Computed properties of InAg2SnBi (C2/m)

InAg2SnBi was built from InAu2SnBi (C2/m) by replacing Au by Ag.

Method
The geometry is from r2SCAN (our DFT code, 500 eV cutoff) under symmetry constraints. Values from PBEsol (our DFT code) and the machine-learned potential MACE-MPA-0 follow a separate relaxation.

Computing times, on virtual CPUs of a shared AMD EPYC server
Method | k-points | One run
r2SCAN (our DFT code) | 7×7×7 | 1.9 min on 2 CPUs
r2SCAN (VASP) | 7×7×7 | not given
PBEsol (our DFT code) | 7×7×7 | 1.8 min on 1 CPU
r2SCAN+SOC (our DFT code) | 7×7×7 | 3.4 min on 6 CPUs
TM (VASP) | 7×7×7 | not given
HISS (our DFT code) | 7×7×7 | 77 s on 16 CPUs
HSE06 (our DFT code) | 7×7×7 | 68 s on 16 CPUs
MACE-MPA-0 | n/a | under 1 s on 1 CPU
One run is the wall time to compute the 10-atom cell from scratch, at fixed geometry with those k-points, plus any analysis of its bands, orbitals and charges, which differs between methods.

The density of states is a broadened average over interpolated bands, and can be 20% or more from the value at the Fermi level itself.

Structure
The crystal is monoclinic (C2/m). Its primitive cell in JSON:
{"lattice_angstrom": [[0.0, -4.714, 0.0], [-6.8396, 2.357, 0.0411], [-0.2322, 2.357, -7.855]], "species": ["In", "In", "Sn", "Sn", "Ag", "Ag", "Ag", "Ag", "Bi", "Bi"], "fractional": [[0.8584, 0.8004, 0.9164], [0.1416, 0.1996, 0.0836], [0.7244, 0.1014, 0.3474], [0.2756, 0.8986, 0.6526], [0.9271, 0.1446, 0.7096], [0.0729, 0.8554, 0.2904], [0.7845, 0.4503, 0.1186], [0.2155, 0.5497, 0.8814], [0.5395, 0.3973, 0.6817], [0.4605, 0.6027, 0.3183]]}

Properties
Property | Method and value
Formation energy (eV/atom) | r2SCAN gives 0.080, PBEsol gives 0.029, MACE-MPA-0 gives 0.033
Volume per atom (Å³) | r2SCAN gives 25.33, PBEsol gives 24.49, MACE-MPA-0 gives 26.33
Bulk modulus (GPa) | PBEsol gives 62, MACE-MPA-0 gives 42
Density of states at E_F (states/eV per atom) | r2SCAN gives 0.39, PBEsol gives 0.39

It has no band gap in r2SCAN. It has none in HISS or HSE06 either.

Stability
At 0 K, PBEsol finds no imaginary vibration at the zone centre. In r2SCAN it is unstable against its elements.